Relaxed structures: HfSe2

Biaxial strain was applied to HfSe2 in the (0001) plane. Positive strain is tensile. The atoms and the rest of the lattice relaxed, so that the only stress is the imposed one.

HfSe2 (P-3m1), relaxed in r2SCAN+D3(BJ)+SOC (our DFT code):
{"group": "P-3m1", "cell": {"a": 3.749, "c": 6.208}, "sites": [["Hf", "1a", 0, 0, 0], ["Se", "2d", "1/3", "2/3", 0.2508]]}

HfSe2 (P-3m1), -1.2% biaxial strain in the (0001) plane, relaxed in r2SCAN+D3(BJ) (our DFT code):
{"group": "P-3m1", "cell": {"a": 3.706, "c": 6.24}, "sites": [["Hf", "1a", 0, 0, 0], ["Se", "2d", "1/3", "2/3", 0.2526]]}

HfSe2 (P-3m1), -1.2% biaxial strain in the (0001) plane, relaxed in rVV10 (our DFT code):
{"group": "P-3m1", "cell": {"a": 3.749, "c": 6.238}, "sites": [["Hf", "1a", 0, 0, 0], ["Se", "2d", "1/3", "2/3", 0.2576]]}

HfSe2 (P-3m1), -1.2% biaxial strain in the (0001) plane, relaxed in LDA (GPAW):
{"group": "P-3m1", "cell": {"a": 3.621, "c": 5.991}, "sites": [["Hf", "1a", 0, 0, 0], ["Se", "2d", "1/3", "2/3", 0.2655]]}

HfSe2 (P-3m1), -1.2% biaxial strain in the (0001) plane, relaxed in r2SCAN+D3(BJ)+SOC (our DFT code):
{"group": "P-3m1", "cell": {"a": 3.704, "c": 6.24}, "sites": [["Hf", "1a", 0, 0, 0], ["Se", "2d", "1/3", "2/3", 0.2526]]}

HfSe2 (P-3m1), -2.4% biaxial strain in the (0001) plane, relaxed in r2SCAN+D3(BJ) (our DFT code):
{"group": "P-3m1", "cell": {"a": 3.661, "c": 6.269}, "sites": [["Hf", "1a", 0, 0, 0], ["Se", "2d", "1/3", "2/3", 0.2543]]}

HfSe2 (P-3m1), -2.4% biaxial strain in the (0001) plane, relaxed in rVV10 (our DFT code):
{"group": "P-3m1", "cell": {"a": 3.704, "c": 6.275}, "sites": [["Hf", "1a", 0, 0, 0], ["Se", "2d", "1/3", "2/3", 0.2591]]}

HfSe2 (P-3m1), -2.4% biaxial strain in the (0001) plane, relaxed in LDA (GPAW):
{"group": "P-3m1", "cell": {"a": 3.577, "c": 6.03}, "sites": [["Hf", "1a", 0, 0, 0], ["Se", "2d", "1/3", "2/3", 0.2672]]}

HfSe2 (P-3m1), -2.4% biaxial strain in the (0001) plane, relaxed in r2SCAN+D3(BJ)+SOC (our DFT code):
{"group": "P-3m1", "cell": {"a": 3.659, "c": 6.269}, "sites": [["Hf", "1a", 0, 0, 0], ["Se", "2d", "1/3", "2/3", 0.2544]]}

HfSe2 (P-3m1), -3.6% biaxial strain in the (0001) plane, relaxed in r2SCAN+D3(BJ) (our DFT code):
{"group": "P-3m1", "cell": {"a": 3.616, "c": 6.298}, "sites": [["Hf", "1a", 0, 0, 0], ["Se", "2d", "1/3", "2/3", 0.2561]]}

HfSe2 (P-3m1), -3.6% biaxial strain in the (0001) plane, relaxed in rVV10 (our DFT code):
{"group": "P-3m1", "cell": {"a": 3.658, "c": 6.31}, "sites": [["Hf", "1a", 0, 0, 0], ["Se", "2d", "1/3", "2/3", 0.2608]]}

HfSe2 (P-3m1), -3.6% biaxial strain in the (0001) plane, relaxed in LDA (GPAW):
{"group": "P-3m1", "cell": {"a": 3.533, "c": 6.07}, "sites": [["Hf", "1a", 0, 0, 0], ["Se", "2d", "1/3", "2/3", 0.2688]]}

HfSe2 (P-3m1), -3.6% biaxial strain in the (0001) plane, relaxed in r2SCAN+D3(BJ)+SOC (our DFT code):
{"group": "P-3m1", "cell": {"a": 3.614, "c": 6.298}, "sites": [["Hf", "1a", 0, 0, 0], ["Se", "2d", "1/3", "2/3", 0.2561]]}

HfSe2 (P-3m1), -3.6% biaxial strain in the (0001) plane, other dimensions held, relaxed in r2SCAN+D3(BJ) (our DFT code):
{"group": "P-3m1", "cell": {"a": 3.616, "c": 6.206}, "sites": [["Hf", "1a", 0, 0, 0], ["Se", "2d", "1/3", "2/3", 0.2594]]}

HfSe2 (P-3m1), -3.6% biaxial strain in the (0001) plane, other dimensions held, relaxed in rVV10 (our DFT code):
{"group": "P-3m1", "cell": {"a": 3.658, "c": 6.2}, "sites": [["Hf", "1a", 0, 0, 0], ["Se", "2d", "1/3", "2/3", 0.2647]]}

HfSe2 (P-3m1), -3.6% biaxial strain in the (0001) plane, other dimensions held, relaxed in LDA (GPAW):
{"group": "P-3m1", "cell": {"a": 3.533, "c": 5.971}, "sites": [["Hf", "1a", 0, 0, 0], ["Se", "2d", "1/3", "2/3", 0.2726]]}

HfSe2 (P-3m1), -3.6% biaxial strain in the (0001) plane, other dimensions held, relaxed in r2SCAN+D3(BJ)+SOC (our DFT code):
{"group": "P-3m1", "cell": {"a": 3.614, "c": 6.208}, "sites": [["Hf", "1a", 0, 0, 0], ["Se", "2d", "1/3", "2/3", 0.2593]]}
